Relaxed structures: NbMo

Films of NbMo were cut with (001), (110), (111) or (311) faces. Each has the bulk's composition, and bare surfaces. The in-plane lattice was held at the bulk's, and all atoms relaxed.

NbMo (Fd-3m), relaxed in PBEsol:
{"group": "Fd-3m", "origin": 2, "cell": {"a": 6.384}, "sites": [["Mo", "8b", 0.125, 0.125, 0.625], ["Nb", "8a", 0.125, 0.125, 0.125]]}

NbMo (Fd-3m), relaxed in r2SCAN+rVV10:
{"group": "Fd-3m", "origin": 2, "cell": {"a": 6.416}, "sites": [["Mo", "8b", 0.125, 0.125, 0.625], ["Nb", "8a", 0.125, 0.125, 0.125]]}

The (001) surface of NbMo (Fd-3m), 12.8 Å film, relaxed in r2SCAN:
16
Lattice="4.5485 0 0 0 4.5485 0 0 0 24.1671" pbc="T T F"
Nb 0 0 6.479
Mo 2.274 2.274 6.685
Nb 2.274 0 8.031
Mo 0 2.274 8.023
Mo 0 0 9.648
Nb 2.274 2.274 9.672
Mo 2.274 0 11.318
Nb 0 2.274 11.296
Mo 2.274 2.274 12.849
Nb 0 0 12.871
Nb 2.274 0 14.495
Mo 0 2.274 14.519
Mo 0 0 16.144
Nb 2.274 2.274 16.136
Mo 2.274 0 17.482
Nb 0 2.274 17.688

The (001) surface of NbMo (Fd-3m), 12.8 Å film, relaxed in PBEsol:
16
Lattice="4.5142 0 0 0 4.5142 0 0 0 24.1671" pbc="T T F"
Nb 0 0 6.523
Mo 2.257 2.257 6.713
Nb 2.257 0 8.063
Mo 0 2.257 8.055
Mo 0 0 9.662
Nb 2.257 2.257 9.688
Mo 2.257 0 11.324
Nb 0 2.257 11.304
Mo 2.257 2.257 12.843
Nb 0 0 12.863
Nb 2.257 0 14.479
Mo 0 2.257 14.505
Mo 0 0 16.112
Nb 2.257 2.257 16.104
Mo 2.257 0 17.454
Nb 0 2.257 17.645

The (110) surface of NbMo (Fd-3m), 9.0 Å film, relaxed in r2SCAN:
16
Lattice="4.5485 0 0 0 6.4326 0 0 0 19.7683" pbc="T T F"
Nb 0 1.631 6.461
Nb 2.274 6.41 6.461
Mo 2.274 3.223 6.616
Mo 0 4.818 6.616
Mo 0 0.007 8.702
Mo 2.274 1.601 8.702
Nb 0 3.213 8.76
Nb 2.274 4.828 8.76
Nb 0 1.612 11.009
Nb 2.274 6.429 11.009
Mo 2.274 3.223 11.067
Mo 0 4.817 11.067
Mo 0 0.007 13.152
Mo 2.274 1.601 13.152
Nb 0 3.193 13.307
Nb 2.274 4.847 13.307

The (110) surface of NbMo (Fd-3m), 9.0 Å film, relaxed in PBEsol:
16
Lattice="4.5142 0 0 0 6.3841 0 0 0 19.7683" pbc="T T F"
Nb 0 1.618 6.494
Nb 2.257 6.362 6.494
Mo 2.257 3.201 6.636
Mo 0 4.779 6.636
Mo 0 0.008 8.715
Mo 2.257 1.588 8.715
Nb 0 3.187 8.768
Nb 2.257 4.793 8.768
Nb 0 1.601 11
Nb 2.257 6.38 11
Mo 2.257 3.2 11.054
Mo 0 4.78 11.054
Mo 0 0.009 13.132
Mo 2.257 1.587 13.132
Nb 0 3.17 13.274
Nb 2.257 4.81 13.274

The (111) surface of NbMo (Fd-3m), 11.1 Å film, relaxed in r2SCAN:
12
Lattice="4.5485 0 0 -2.2743 3.9391 0 0 0 23.1315" pbc="T T F"
Mo 2.274 1.313 6.797
Nb 0 2.626 7.432
Nb 0 0 8.251
Mo 2.274 1.313 9.253
Mo 0 2.626 10.149
Nb 0 0 11.088
Nb 2.274 1.313 12.044
Mo 0 2.626 12.982
Mo 0 0 13.879
Nb 2.274 1.313 14.881
Nb 0 2.626 15.7
Mo 0 0 16.335

The (111) surface of NbMo (Fd-3m), 11.1 Å film, relaxed in PBEsol:
12
Lattice="4.5142 0 0 -2.2571 3.9094 0 0 0 23.1315" pbc="T T F"
Mo 2.257 1.303 6.828
Nb 0 2.606 7.457
Nb 0 0 8.273
Mo 2.257 1.303 9.276
Mo 0 2.606 10.158
Nb 0 0 11.094
Nb 2.257 1.303 12.038
Mo 0 2.606 12.974
Mo 0 0 13.856
Nb 2.257 1.303 14.858
Nb 0 2.606 15.674
Mo 0 0 16.304

The (311) surface of NbMo (Fd-3m), 7.7 Å film, relaxed in r2SCAN:
16
Lattice="4.5485 0 0 -2.2743 7.5429 0 0 0 20.215" pbc="T T F"
Nb 0 7.367 6.69
Mo 0 4.267 7.155
Mo 0 1.401 7.528
Nb 2.274 6.232 7.895
Nb 2.274 3.443 8.3
Mo 2.274 0.693 8.96
Mo 0 5.481 9.328
Nb 0 2.754 9.841
Nb 2.274 7.532 10.374
Mo 2.274 4.805 10.887
Mo 2.274 2.05 11.255
Nb 0 6.843 11.915
Nb 0 4.054 12.32
Mo 0 1.342 12.687
Mo 2.274 6.019 13.06
Nb 2.274 2.919 13.525

The (311) surface of NbMo (Fd-3m), 7.7 Å film, relaxed in PBEsol:
16
Lattice="4.5142 0 0 -2.2571 7.486 0 0 0 20.215" pbc="T T F"
Nb 0 7.254 6.717
Mo 0 4.223 7.173
Mo 0 1.384 7.544
Nb 2.257 6.175 7.918
Nb 2.257 3.418 8.319
Mo 2.257 0.69 8.963
Mo 0 5.443 9.342
Nb 0 2.732 9.843
Nb 2.257 7.476 10.372
Mo 2.257 4.765 10.873
Mo 2.257 2.033 11.252
Nb 0 6.791 11.896
Nb 0 4.033 12.297
Mo 0 1.338 12.671
Mo 2.257 5.985 13.042
Nb 2.257 2.954 13.498

The (311) surface of NbMo (Fd-3m), 7.7 Å film, relaxed in r2SCAN+rVV10:
16
Lattice="4.5371 0 0 -2.2686 7.5239 0 0 0 20.215" pbc="T T F"
Nb 0 7.348 6.691
Mo 0 4.253 7.154
Mo 0 1.399 7.529
Nb 2.269 6.213 7.897
Nb 2.269 3.432 8.304
Mo 2.269 0.69 8.964
Mo 0 5.467 9.331
Nb 0 2.748 9.843
Nb 2.269 7.512 10.372
Mo 2.269 4.793 10.884
Mo 2.269 2.046 11.251
Nb 0 6.828 11.911
Nb 0 4.047 12.318
Mo 0 1.337 12.686
Mo 2.269 6.007 13.061
Nb 2.269 2.912 13.524
